Relaxed structures: Ag4In

Films of Ag4In were cut with (0001) or (10-11) faces. Each has the bulk's composition, and bare surfaces. Indices refer to the conventional cell of the ordered crystal (R-3m). On the cubic axes of the simpler crystal in which Ag and In aren't told apart, (0001) is of the type {111} and (10-11) is of the type {733}. The in-plane lattice was held at the bulk's, and all atoms relaxed.

Ag4In (R-3m), relaxed in r2SCAN:
{"group": "R-3m", "cell": {"a": 3.014, "c": 35.468}, "sites": [["Ag", "6c", 0, 0, 0.1989], ["Ag", "6c", 0, 0, 0.4032], ["In", "3a", 0, 0, 0]]}

The (0001) surface of Ag4In (R-3m), 11.7 Å film, relaxed in r2SCAN:
5
Lattice="3.0132 0 0 -1.5066 2.6095 0 0 0 22.4161" pbc="T T F"
Ag 0 0 6.459
Ag 1.507 0.87 8.734
In 0 1.74 11.208
Ag 0 0 13.682
Ag 1.507 0.87 15.957

The (0001) surface of Ag4In (R-3m), 11.7 Å film, relaxed in PBEsol:
5
Lattice="2.9758 0 0 -1.4879 2.5771 0 0 0 22.4161" pbc="T T F"
Ag 0 0 6.528
Ag 1.488 0.859 8.782
In 0 1.718 11.208
Ag 0 0 13.634
Ag 1.488 0.859 15.888

The (10-11) surface of Ag4In (R-3m), 7.7 Å film, relaxed in r2SCAN:
15
Lattice="11.9546 0.0001 0 -0.3798 2.9892 0 0 0 20.2115" pbc="T T F"
Ag 2.297 0.292 6.963
In 11.642 1.479 7.017
Ag 6.824 2.386 7.207
Ag 4.834 0.614 8.164
Ag 9.387 2.711 8.366
Ag 2.501 1.836 9.324
Ag 7.373 0.937 9.557
In 0.38 0.048 10.106
Ag 4.962 2.149 10.655
Ag 9.834 1.249 10.888
Ag 2.947 0.374 11.845
Ag 7.501 2.472 12.048
Ag 5.511 0.7 13.005
In 0.693 1.607 13.195
Ag 10.037 2.794 13.249

The (10-11) surface of Ag4In (R-3m), 7.7 Å film, relaxed in PBEsol:
15
Lattice="11.8058 0 0 -0.3751 2.9521 0 0 0 20.2115" pbc="T T F"
Ag 2.264 0.288 7.002
In 11.494 1.46 7.075
Ag 6.738 2.356 7.232
Ag 4.774 0.607 8.188
Ag 9.262 2.677 8.389
Ag 2.469 1.814 9.339
Ag 7.276 0.924 9.562
In 0.375 0.048 10.106
Ag 4.905 2.123 10.649
Ag 9.712 1.234 10.873
Ag 2.919 0.371 11.823
Ag 7.407 2.441 12.023
Ag 5.443 0.691 12.98
In 0.687 1.587 13.137
Ag 9.916 2.76 13.209
